Orthorhombic Hf4Cu4Sn2Si2As3P from first principles

This crystal was modelled from Hf2Cu2GeSiAs2 (P-4m2) by replacing Ge by Sn, then replacing 25% of the As by P in an ordered pattern.

How was it computed?
Structure relaxed by r2SCAN in our DFT code. Relaxed separately: PBEsol (VASP) and the machine-learned potential SevenNet-0.

Computing times, on virtual CPUs of a shared AMD EPYC server
Method | k-points | One run
r2SCAN (our DFT code) | 7×7×7 | 5.4 min on 2 CPUs
r2SCAN (VASP) | 7×7×7 | not given
PBEsol (VASP) | 7×7×7 | not given
HSE06 (our DFT code) | 7×7×7 | 2 min on 16 CPUs
SevenNet-0 | n/a | under 1 s on 1 CPU
One run is the wall time to compute the 16-atom cell from scratch, at fixed geometry with those k-points, plus any analysis of its bands, orbitals and charges, which differs between methods.

The formation energy's elemental references include orthorhombic P.

What does the calculation predict?
Method | Formation energy (eV/atom) | Volume per atom (Å³) | Bulk modulus (GPa)
r2SCAN | −0.483 | 16.73 | n/a
PBEsol | −0.511 | 16.32 | n/a
SevenNet-0 | −0.457 | 17.00 | 130

It has no band gap in r2SCAN. It has none in HSE06 either.

What is known of its stability?
At 0 K, SevenNet-0 finds no imaginary vibration in a supercell of 64 atoms.

Where are the atoms?
{"space_group": "Fmm2 (No. 42)", "abc_angstrom": [7.468, 7.469, 19.199], "angles": [90, 90, 90], "sites": [["Si", "8d", 0.25, 0, 0.0007], ["Cu", "8d", 0.2449, 0, 0.2479], ["Cu", "8c", 0, 0.2449, 0.2478], ["Sn", "8c", 0, 0.2497, 0.0009], ["P", "4a", 0, 0, 0.1649], ["As", "4a", 0, 0, 0.6637], ["As", "8b", 0.25, 0.25, 0.3365], ["Hf", "4a", 0, 0, 0.8837], ["Hf", "4a", 0, 0, 0.3837], ["Hf", "8b", 0.25, 0.25, 0.1181]]}